Trigonal GaB4N4P from first principles

GaB4N4P was derived from AlB4N4P (R3m; itself made from BN by substitution) by replacing Al by Ga.

VASP relaxed the cell in PBE, with PBE PAW potentials (B, N, P, Ga_d), a 520 eV cutoff, Gaussian smearing of 0.1 eV. A copy was also relaxed with the machine-learned potential PET-OMat-S.

Computing times, on virtual CPUs of a shared server
Method | k-points | One run
PBE (VASP) | 12×12×12 | 5.1 min on 2 CPUs
PET-OMat-S | n/a | under 1 s on 1 CPU
One run is the wall time to compute the 10-atom cell from scratch, at fixed geometry with those k-points, plus any analysis of its bands, orbitals and charges, which differs between methods.

The density of states is a broadened average over interpolated bands, and can be 20% or more from the value at the Fermi level itself. The formation energy's elemental references include orthorhombic P.

Method | Formation energy (eV/atom) | Volume per atom (Å³) | Bulk modulus (GPa) | Density of states at E_F (states/eV per atom)
PBE | −0.422 | 8.21 | n/a | 0.04
PET-OMat-S | −0.488 | 8.13 | 237 | n/a

It has no band gap in PBE, and the states at the Fermi level are mainly B p and P p. Local-orbital LDA in the program SIESTA disagrees on the formation energy, giving −0.930 eV/atom. The tight-binding model GFN1-xTB has no result, as its cell changes shape by over a third as it relaxes.

At 0 K, PET-OMat-S finds no imaginary vibration in a supercell of 40 atoms.

data_GaB4N4P
_symmetry_space_group_name_H-M 'R3m'
_symmetry_Int_Tables_number 160
_cell_length_a 2.841
_cell_length_b 2.841
_cell_length_c 35.235
_cell_angle_alpha 90
_cell_angle_beta 90
_cell_angle_gamma 120
loop_
_atom_site_label
_atom_site_fract_x
_atom_site_fract_y
_atom_site_fract_z
B1 0 0 0.9907
B2 0 0 0.599
B3 0 0 0.2071
B4 0 0 0.4029
N1 0 0 0.6429
N2 0 0 0.251
N3 0 0 0.8596
N4 0 0 0.4466
Ga1 0 0 0.8039
P1 0 0 0.0464